Crystal record: Sc2Rh4ZnAgB (I4mm)

Sc2Rh4ZnAgB was modelled from Sc2Rh4Cu2B (I4/mmm) by replacing Cu by Zn, then replacing 50% of the Zn by Ag in an ordered pattern.

Structure relaxed by r2SCAN in our DFT code. Relaxed separately: the hybrid HSE06 (our DFT code), the machine-learned potential MACE-MPA-0 and the hybrid HISS (our DFT code).

Computing times, on virtual CPUs of a shared AMD EPYC server
Method | k-points | One run
r2SCAN (our DFT code) | 7×7×7 | 65 s on 1 CPU
r2SCAN (VASP) | 7×7×7 | not given
r2SCAN+rVV10 (VASP) | 7×7×7 | not given
HSE06 (our DFT code) | 7×7×7 | 54 s on 8 CPUs
HISS (our DFT code) | 7×7×7 | 52 s on 8 CPUs
MACE-MPA-0 | n/a | under 1 s on 1 CPU
PBEsol+DMFT (w2dynamics) | 8×8×8 | not given
One run is the wall time to compute the 9-atom cell from scratch, at fixed geometry with those k-points, plus any analysis of its bands, orbitals and charges, which differs between methods. DMFT's k-points and times are for primitive cells, which can have fewer atoms, and one run covers its bands and all the iterations of its loop.

HSE06 tends to make a metal's bands too wide and its moments too large, so a GGA is often nearer to measurement. HISS tends to make a metal's bands too wide and its moments too large, so a GGA is often nearer to measurement. HISS is a doubly range-separated hybrid on PBE, with exact exchange only at middle range. The density of states is a broadened average over interpolated bands, and can be 20% or more from the value at the Fermi level itself.

The crystal is tetragonal (I4mm). Its primitive cell in POSCAR format:
Sc2Rh4ZnAgB
1.0
-2.9397 2.9397 3.7767
2.9397 -2.9397 3.7767
2.9397 2.9397 -3.7767
B Sc Ag Zn Rh
1 2 1 1 4
Direct
0.9937 0.9937 0
0.7536 0.2536 0.5
0.2536 0.7536 0.5
0.2772 0.2772 0
0.7078 0.7078 0
0.2502 0.2502 0.4933
0.7569 0.7569 0.5067
0.2502 0.7569 0
0.7569 0.2502 0

Property | r2SCAN | HSE06 | MACE-MPA-0 | HISS
Formation energy (eV/atom) | −0.703 | −0.827 | −0.636 | n/a
Volume per atom (Å³) | 14.51 | 14.50 | 14.88 | 14.41
Bulk modulus (GPa) | 167 | 163 | 147 | 168
Density of states within 0.4 eV of E_F (states/eV per atom) | 0.22 | 0.17 | n/a | 0.16
Shear modulus (GPa) | 54 | 55 | 44 | 57
Debye temperature from elasticity (K) | 341 | 346 | 309 | 352

It has no band gap in r2SCAN. It has none in HSE06 or HISS either. Dynamical mean-field theory (PBEsol+DMFT in w2dynamics; U = 4.5 eV and J = 0.67 eV on Rh d) describes the paramagnet at 600 K. Such results depend on U and J. The paramagnet is a Fermi liquid. It has a mass enhancement of 1.1 and no large unscreened d moment.

At 0 K, PBEsol in our DFT code finds no imaginary vibration at the zone centre. Its r2SCAN energy of mixing from Sc2Rh4Zn2B and Sc2Rh4Ag2B in the I4/mmm structure is −9 meV/atom.